Relaxed structures: PdNi7Ge4Si4

One point defect at a time was put into PdNi7Ge4Si4: Ni vacancy (site 1 of 5); Ge vacancy (next to 6 Ni and 2 Si); Pd-on-Ge antisite (next to 6 Ni and 2 Si). The perfect cell has 32 atoms. Its lattice was held, and the atoms relaxed.

PdNi7Ge4Si4 (Pm), relaxed in r2SCAN:
{"group": "Pm", "cell": {"a": 5.309, "b": 6.781, "c": 5.77, "beta": 90.15}, "sites": [["Ge", "1a", 0.3159, 0, 0.9162], ["Ge", "1a", 0.8039, 0, 0.5887], ["Ge", "2c", 0.1775, 0.2449, 0.4207], ["Ni", "1a", 0.5005, 0, 0.3008], ["Ni", "1a", 0.9849, 0, 0.1823], ["Ni", "1b", 0.9927, 0.5, 0.1823], ["Ni", "2c", 0.0043, 0.2547, 0.8137], ["Ni", "2c", 0.5082, 0.2613, 0.6998], ["Pd", "1b", 0.5063, 0.5, 0.3074], ["Si", "1b", 0.3069, 0.5, 0.9124], ["Si", "1b", 0.8277, 0.5, 0.5944], ["Si", "2c", 0.6906, 0.2439, 0.0736]]}

PdNi7Ge4Si4 (Pm), relaxed in PBEsol:
{"group": "Pm", "cell": {"a": 5.296, "b": 6.791, "c": 5.707, "beta": 90.14}, "sites": [["Ge", "1a", 0.3164, 0, 0.9135], ["Ge", "1a", 0.8055, 0, 0.5919], ["Ge", "2c", 0.1769, 0.2446, 0.4176], ["Ni", "1a", 0.4985, 0, 0.3043], ["Ni", "1a", 0.9829, 0, 0.18], ["Ni", "1b", 0.991, 0.5, 0.1809], ["Ni", "2c", 0.0065, 0.2546, 0.8157], ["Ni", "2c", 0.5098, 0.2602, 0.697], ["Pd", "1b", 0.5043, 0.5, 0.3093], ["Si", "1b", 0.3083, 0.5, 0.9098], ["Si", "1b", 0.8274, 0.5, 0.5974], ["Si", "2c", 0.6897, 0.2441, 0.0763]]}

A neutral Ni vacancy (site 1 of 5) in PdNi7Ge4Si4 (Pm), 32-atom cell, relaxed in r2SCAN:
31
Lattice="-5.3009 0 -5.7633 5.3165 0 -5.7777 -5.3087 -6.7806 0.0072" pbc="T T T"
Ni -2.687 -4.968 -9.829
Ni -2.695 -1.784 -9.805
Si -4.398 -3.4 -9.203
Ge 1.215 0 -9.018
Ge -0.959 -5.15 -8.183
Ge -6.254 -5.116 -8.203
Ge -0.946 -1.665 -8.211
Pd -2.684 -3.459 -7.536
Ni -2.636 0 -7.496
Ni -5.263 -3.385 -6.827
Ni 0.046 -3.396 -6.834
Ni 0.079 0 -6.824
Si -3.689 -5.18 -6.189
Si -3.648 -1.681 -6.199
Si 1.62 -1.601 -6.196
Ge 3.611 0 -5.376
Si -6.898 -3.365 -5.26
Si -1.59 -3.415 -5.267
Ge -1.702 0 -5.266
Ni -5.342 -5.068 -4.678
Ni -0.003 -5.111 -4.688
Ni -5.312 -1.67 -4.681
Ni -0.033 -1.713 -4.686
Ni -2.695 -1.812 -4.059
Ni -2.703 -4.997 -4.035
Si -4.406 -3.38 -3.433
Ge 1.051 0 -3.384
Ge -0.967 -1.63 -2.412
Pd -2.692 -3.322 -1.765
Ni 0.106 0 -1.067
Si -3.656 -5.099 -0.429

A neutral Ni vacancy (site 1 of 5) in PdNi7Ge4Si4 (Pm), 32-atom cell, relaxed in PBEsol:
31
Lattice="-5.2891 0 -5.7009 5.3033 0 -5.7139 -5.2962 -6.791 0.0065" pbc="T T T"
Ni -2.688 -4.971 -9.716
Ni -2.7 -1.78 -9.683
Si -4.394 -3.403 -9.12
Ge 1.231 0 -8.907
Ge -0.97 -5.175 -8.075
Ge -6.235 -5.125 -8.097
Ge -0.939 -1.666 -8.104
Pd -2.669 -3.457 -7.466
Ni -2.621 0 -7.437
Ni 0.055 -3.41 -6.755
Ni -5.242 -3.381 -6.749
Ni 0.078 0 -6.733
Si -3.635 -1.683 -6.151
Si -3.676 -5.184 -6.142
Si 1.62 -1.607 -6.148
Ge 3.6 0 -5.3
Si -6.881 -3.36 -5.19
Si -1.585 -3.431 -5.196
Ge -1.705 0 -5.194
Ni -5.344 -5.077 -4.642
Ni -0.005 -5.136 -4.642
Ni -5.301 -1.655 -4.635
Ni -0.048 -1.714 -4.648
Ni -2.707 -5.011 -3.975
Ni -2.695 -1.82 -4.008
Si -4.401 -3.388 -3.413
Ge 1.041 0 -3.369
Ge -0.977 -1.616 -2.368
Pd -2.676 -3.334 -1.758
Ni 0.119 0 -1.042
Si -3.643 -5.108 -0.444

A neutral Ge vacancy (next to 6 Ni and 2 Si) in PdNi7Ge4Si4 (Pm), 32-atom cell, relaxed in r2SCAN:
31
Lattice="-5.3009 0 -5.7633 5.3165 0 -5.7777 -5.3087 -6.7806 0.0072" pbc="T T T"
Ni -2.756 -4.956 -9.765
Ni -2.66 -1.799 -9.814
Si -4.389 -3.379 -9.166
Ge 1.086 0 -9.188
Ge -6.263 -5.156 -8.158
Ge -0.954 -1.625 -8.165
Ni -2.701 0 -7.554
Pd -2.679 -3.381 -7.518
Ni 2.697 0 -7.536
Ni -5.259 -3.383 -6.832
Ni 0.05 -3.397 -6.839
Ni 0.088 0 -6.828
Si -3.662 -5.145 -6.192
Si 1.647 -1.636 -6.199
Si -8.882 -5.203 -6.13
Si -3.573 -1.578 -6.137
Si -6.939 -3.444 -5.261
Si -1.63 -3.337 -5.268
Ge 3.653 0 -5.293
Ni -5.32 -5.005 -4.693
Ni -0.011 -5.037 -4.69
Ni -0.011 -1.775 -4.7
Ni -5.319 -1.743 -4.683
Ni -2.668 -4.982 -4.043
Ni -2.764 -1.824 -3.995
Ge 1.021 0 -3.501
Si -4.397 -3.402 -3.395
Ge -6.259 -5.129 -2.466
Ge -0.95 -1.651 -2.473
Pd -2.687 -3.4 -1.748
Ni 0.089 0 -1.06

A neutral Ge vacancy (next to 6 Ni and 2 Si) in PdNi7Ge4Si4 (Pm), 32-atom cell, relaxed in PBEsol:
31
Lattice="-5.2891 0 -5.7009 5.3033 0 -5.7139 -5.2962 -6.791 0.0065" pbc="T T T"
Ni -2.745 -4.997 -9.654
Ni -2.663 -1.791 -9.689
Si -4.371 -3.382 -9.095
Ge 1.065 0 -9.094
Ge -0.947 -1.63 -8.054
Ge -6.243 -5.161 -8.047
Ni -2.68 0 -7.49
Ni 2.694 0 -7.466
Pd -2.665 -3.39 -7.45
Ni 0.059 -3.41 -6.754
Ni -5.237 -3.381 -6.748
Ni 0.082 0 -6.723
Si -8.859 -5.207 -6.083
Si -3.654 -5.149 -6.138
Si -3.563 -1.584 -6.089
Si 1.642 -1.642 -6.145
Si -6.93 -3.441 -5.186
Si -1.634 -3.35 -5.193
Ge 3.642 0 -5.218
Ni -5.332 -5.028 -4.656
Ni -0.036 -1.763 -4.662
Ni -0.019 -5.047 -4.649
Ni -5.316 -1.744 -4.642
Ni -2.67 -5 -3.982
Ni -2.752 -1.794 -3.946
Ge 1.013 0 -3.477
Si -4.378 -3.409 -3.387
Ge -6.24 -5.141 -2.419
Ge -0.944 -1.65 -2.425
Pd -2.672 -3.401 -1.742
Ni 0.101 0 -1.035

A neutral Pd-on-Ge antisite (next to 6 Ni and 2 Si) in PdNi7Ge4Si4 (Pm), 32-atom cell, relaxed in r2SCAN:
32
Lattice="-5.3009 0 -5.7633 5.3165 0 -5.7777 -5.3087 -6.7806 0.0072" pbc="T T T"
Ni -2.649 -1.802 -9.819
Ni -2.813 -4.869 -9.691
Ge 1.111 0 -9.206
Si -4.417 -3.371 -9.112
Ge -6.244 -5.181 -8.167
Ge -0.935 -1.599 -8.174
Ni -2.757 0 -7.665
Pd -2.673 -3.309 -7.497
Ni 2.711 0 -7.515
Ni 0.216 0 -6.877
Ni -5.256 -3.388 -6.836
Ni 0.053 -3.393 -6.843
Si -3.616 -5.104 -6.204
Si 1.692 -1.677 -6.211
Si -8.874 -5.264 -6.101
Si -3.566 -1.516 -6.108
Si -6.935 -3.45 -5.258
Si -1.627 -3.33 -5.265
Pd -1.76 0 -5.268
Ge 3.663 0 -5.281
Ni -5.262 -4.951 -4.709
Ni -0.026 -5.023 -4.7
Ni -5.335 -1.758 -4.693
Ni 0.047 -1.829 -4.716
Ni -2.657 -4.978 -4.048
Ni -2.821 -1.912 -3.921
Ge 0.965 0 -3.555
Si -4.424 -3.41 -3.341
Ge -6.28 -5.107 -2.475
Ge -0.971 -1.674 -2.482
Pd -2.68 -3.472 -1.726
Ni 0.047 0 -1.09

A neutral Pd-on-Ge antisite (next to 6 Ni and 2 Si) in PdNi7Ge4Si4 (Pm), 32-atom cell, relaxed in PBEsol:
32
Lattice="-5.2891 0 -5.7009 5.3033 0 -5.7139 -5.2962 -6.791 0.0065" pbc="T T T"
Ni -2.652 -1.799 -9.697
Ni -2.817 -4.884 -9.573
Ge 1.098 0 -9.124
Si -4.409 -3.367 -9.031
Ge -0.962 -5.121 -8.153
Ge -0.926 -1.599 -8.055
Ge -6.222 -5.192 -8.048
Ni -2.738 0 -7.596
Ni 2.707 0 -7.451
Pd -2.656 -3.31 -7.427
Ni -5.232 -3.374 -6.755
Ni 0.064 -3.417 -6.761
Ni 0.225 0 -6.765
Si -3.601 -5.104 -6.157
Si 1.695 -1.687 -6.164
Si -3.557 -1.522 -6.054
Si -8.853 -5.269 -6.048
Si -6.922 -3.451 -5.187
Si -1.625 -3.34 -5.193
Pd -1.766 0 -5.192
Ge 3.65 0 -5.206
Ni -5.263 -4.971 -4.681
Ni -0.038 -5.034 -4.654
Ni 0.033 -1.82 -4.687
Ni -5.335 -1.757 -4.648
Ni -2.659 -4.992 -3.989
Ni -2.824 -1.907 -3.866
Ge 0.96 0 -3.537
Si -4.416 -3.424 -3.324
Ge -0.969 -1.67 -2.445
Pd -2.663 -3.481 -1.719
Ni 0.054 0 -1.07
